Relaxed structures: IrAsTe

In IrAsTe, one As atom in 8 was replaced by O, Se or Sb. All runs used one cell of 24 atoms, in which the atoms and the lattice relaxed.

O substituting for As in IrAsTe (P213), 1 in 8, spin-polarized, relaxed in r2SCAN:
{"group": "R3", "cell": {"a": 8.765, "c": 21.279}, "sites": [["As", "3a", 0, 0, 0.8116], ["As", "9b", 0.0018, 0.2493, 0.0639], ["As", "9b", 0.0073, 0.2515, 0.5629], ["Ir", "3a", 0, 0, 0.0066], ["Ir", "3a", 0, 0, 0.505], ["Ir", "9b", 0.0042, 0.4914, 0.5002], ["Ir", "9b", 0.1528, 0.3339, 0.3312], ["O", "3a", 0, 0, 0.2927], ["Te", "3a", 0, 0, 0.1989], ["Te", "3a", 0, 0, 0.6881], ["Te", "9b", 0.0833, 0.6692, 0.605], ["Te", "9b", 0.0882, 0.6722, 0.1026]]}

O substituting for As in IrAsTe (P213), 1 in 8, spin-polarized, relaxed in PBEsol:
{"group": "R3", "cell": {"a": 8.695, "c": 21.179}, "sites": [["As", "3a", 0, 0, 0.8117], ["As", "9b", 0.0011, 0.2494, 0.0637], ["As", "9b", 0.0061, 0.2511, 0.5627], ["Ir", "3a", 0, 0, 0.0068], ["Ir", "3a", 0, 0, 0.5054], ["Ir", "9b", 0.0027, 0.487, 0.9974], ["Ir", "9b", 0.0051, 0.4916, 0.4999], ["O", "3a", 0, 0, 0.2954], ["Te", "3a", 0, 0, 0.1988], ["Te", "3a", 0, 0, 0.6874], ["Te", "9b", 0.0828, 0.6676, 0.6052], ["Te", "9b", 0.0872, 0.6704, 0.1027]]}

Se substituting for As in IrAsTe (P213), 1 in 8, relaxed in r2SCAN:
{"group": "R3", "cell": {"a": 8.784, "c": 21.525}, "sites": [["As", "3a", 0, 0, 0.8125], ["As", "9b", 0.0028, 0.2505, 0.0629], ["As", "9b", 0.0037, 0.2507, 0.5625], ["Ir", "3a", 0, 0, 0.0056], ["Ir", "3a", 0, 0, 0.5053], ["Ir", "9b", 0.0029, 0.4896, 0.9983], ["Ir", "9b", 0.0055, 0.4917, 0.4982], ["Se", "3a", 0, 0, 0.3125], ["Te", "3a", 0, 0, 0.1864], ["Te", "3a", 0, 0, 0.6894], ["Te", "9b", 0.0846, 0.6698, 0.1038], ["Te", "9b", 0.0855, 0.6703, 0.6037]]}

Se substituting for As in IrAsTe (P213), 1 in 8, relaxed in PBEsol:
{"group": "R3", "cell": {"a": 8.725, "c": 21.383}, "sites": [["As", "3a", 0, 0, 0.8129], ["As", "9b", 0.0014, 0.25, 0.0627], ["As", "9b", 0.002, 0.2501, 0.5624], ["Ir", "3a", 0, 0, 0.0058], ["Ir", "3a", 0, 0, 0.5056], ["Ir", "9b", 0.0046, 0.4903, 0.9982], ["Ir", "9b", 0.0063, 0.4917, 0.4982], ["Se", "3a", 0, 0, 0.3124], ["Te", "3a", 0, 0, 0.1856], ["Te", "3a", 0, 0, 0.6887], ["Te", "9b", 0.084, 0.6684, 0.1041], ["Te", "9b", 0.085, 0.669, 0.604]]}

Sb substituting for As in IrAsTe (P213), 1 in 8, relaxed in r2SCAN:
{"group": "R3", "cell": {"a": 8.842, "c": 21.503}, "sites": [["As", "3a", 0, 0, 0.8122], ["As", "9b", 0.0033, 0.2523, 0.0628], ["As", "9b", 0.0038, 0.2512, 0.5629], ["Ir", "3a", 0, 0, 0.0055], ["Ir", "3a", 0, 0, 0.5052], ["Ir", "9b", 0.008, 0.4927, 0.4981], ["Ir", "9b", 0.1561, 0.334, 0.3323], ["Sb", "3a", 0, 0, 0.3114], ["Te", "3a", 0, 0, 0.1841], ["Te", "3a", 0, 0, 0.6908], ["Te", "9b", 0.0839, 0.6709, 0.1039], ["Te", "9b", 0.0867, 0.6733, 0.6037]]}

Sb substituting for As in IrAsTe (P213), 1 in 8, relaxed in PBEsol:
{"group": "R3", "cell": {"a": 8.789, "c": 21.345}, "sites": [["As", "3a", 0, 0, 0.8129], ["As", "9b", 0.0022, 0.2517, 0.0626], ["As", "9b", 0.0027, 0.2506, 0.5627], ["Ir", "3a", 0, 0, 0.0058], ["Ir", "3a", 0, 0, 0.5053], ["Ir", "9b", 0.0083, 0.4923, 0.4981], ["Ir", "9b", 0.1557, 0.3342, 0.3321], ["Sb", "3a", 0, 0, 0.3115], ["Te", "3a", 0, 0, 0.1832], ["Te", "3a", 0, 0, 0.6904], ["Te", "9b", 0.0831, 0.6694, 0.1041], ["Te", "9b", 0.086, 0.6719, 0.6039]]}
